Relaxed structures: Ni4N

Biaxial strain was applied to Ni4N in the (001) plane. Positive strain is tensile. The atoms and the rest of the lattice relaxed, so that the only stress is the imposed one.

Ni4N (P-43m), -1% biaxial strain in the (001) plane, relaxed in PBEsol (VASP):
{"group": "P-42m", "cell": {"a": 3.684, "c": 3.793}, "sites": [["N", "1a", 0, 0, 0], ["Ni", "4n", 0.2679, 0.2679, 0.2708]]}

Ni4N (P-43m), +1% biaxial strain in the (001) plane, relaxed in PBEsol (VASP):
{"group": "P-42m", "cell": {"a": 3.759, "c": 3.65}, "sites": [["N", "1a", 0, 0, 0], ["Ni", "4n", 0.2698, 0.2698, 0.267]]}

Ni4N (P-43m), +2% biaxial strain in the (001) plane, relaxed in PBEsol (VASP):
{"group": "P-42m", "cell": {"a": 3.796, "c": 3.578}, "sites": [["N", "1a", 0, 0, 0], ["Ni", "4n", 0.2704, 0.2704, 0.2653]]}

Ni4N (P-43m), +2% biaxial strain in the (001) plane, other dimensions held, relaxed in PBEsol (VASP):
{"group": "P-42m", "cell": {"a": 3.796, "c": 3.722}, "sites": [["N", "1a", 0, 0, 0], ["Ni", "4n", 0.2682, 0.2682, 0.2661]]}
